Crystal record: WNi (P4/mmm)

The starting structure is that of NiFe (P4/mmm), with Fe replaced by W.

PBEsol: plane-wave DFT (VASP), gave the structure
PET-OMat-S: machine-learned potential, relaxed for itself
PBE: plane-wave DFT (Quantum ESPRESSO), relaxed for itself

Computing times, on virtual CPUs of a shared server
Method | k-points | One run
PBEsol (VASP) | 13×13×9 | not given
PBE (Quantum ESPRESSO) | 13×13×9 | 2.2 min on 1 CPU
r2SCAN (Quantum ESPRESSO) | 13×13×9 | 3.4 min on 2 CPUs
PET-OMat-S | n/a | under 1 s on 1 CPU
One run is the wall time to compute the 2-atom cell from scratch, at fixed geometry with those k-points, plus any analysis of its bands, orbitals and charges, which differs between methods.

The density of states is a broadened average over interpolated bands, and can be 20% or more from the value at the Fermi level itself. The properties listed below are for a state with no moment on Ni.

data_WNi
_symmetry_space_group_name_H-M 'P4/mmm'
_symmetry_Int_Tables_number 123
_cell_length_a 2.652
_cell_length_b 2.652
_cell_length_c 3.688
_cell_angle_alpha 90
_cell_angle_beta 90
_cell_angle_gamma 90
loop_
_atom_site_label
_atom_site_fract_x
_atom_site_fract_y
_atom_site_fract_z
Ni1 0.5 0.5 0.5
W1 0 0 0

Property | Method and value
Formation energy (eV/atom) | PBEsol gives 0.053, PET-OMat-S gives 0.075, PBE gives 0.073
Volume per atom (Å³) | PBEsol gives 12.97, PET-OMat-S gives 13.37, PBE gives 13.42
Bulk modulus (GPa) | PBEsol gives 285, PET-OMat-S gives 242
Density of states at E_F (states/eV per atom) | PBEsol gives 0.91, PBE gives 0.96
Shear modulus (GPa) | PBEsol gives 116, PET-OMat-S gives 90
Debye temperature from elasticity (K) | PBEsol gives 388, PET-OMat-S gives 343
Highest phonon at Γ (cm⁻¹) | PBEsol gives 225, PET-OMat-S gives 218, PBE gives 217

It has no band gap in PBEsol, and the states at the Fermi level are mainly Ni d and W d. The force field EAM has no result, as it relaxes the parent to another structure.

At 0 K, PBEsol finds no imaginary vibration at the zone centre. In PBEsol it is unstable against its elements.